Relaxed structures: CuScO2

Biaxial strain was applied to CuScO2 in the (0001) plane. Positive strain is tensile. The atoms and the rest of the lattice relaxed, so that the only stress is the imposed one.

CuScO2 (P63/mmc), -1% biaxial strain in the (0001) plane, relaxed in PBEsol (Quantum ESPRESSO) (doubtful):
{"group": "P6_3/mmc", "cell": {"a": 3.167, "c": 11.369}, "sites": [["Cu", "2c", "1/3", "2/3", 0.25], ["O", "4f", "1/3", "2/3", 0.0902], ["Sc", "2a", 0, 0, 0]]}

CuScO2 (P63/mmc), -2% biaxial strain in the (0001) plane, relaxed in PBEsol (Quantum ESPRESSO) (doubtful):
{"group": "P6_3/mmc", "cell": {"a": 3.135, "c": 11.432}, "sites": [["Cu", "2c", "1/3", "2/3", 0.25], ["O", "4f", "1/3", "2/3", 0.0909], ["Sc", "2a", 0, 0, 0]]}

CuScO2 (P63/mmc), -3% biaxial strain in the (0001) plane, relaxed in PBEsol (Quantum ESPRESSO) (doubtful):
{"group": "P6_3/mmc", "cell": {"a": 3.103, "c": 11.495}, "sites": [["Cu", "2c", "1/3", "2/3", 0.25], ["O", "4f", "1/3", "2/3", 0.0917], ["Sc", "2a", 0, 0, 0]]}

CuScO2 (P63/mmc), -3% biaxial strain in the (0001) plane, other dimensions held, relaxed in PBEsol (Quantum ESPRESSO) (doubtful):
{"group": "P6_3/mmc", "cell": {"a": 3.103, "c": 11.302}, "sites": [["Cu", "2c", "1/3", "2/3", 0.25], ["O", "4f", "1/3", "2/3", 0.091], ["Sc", "2a", 0, 0, 0]]}
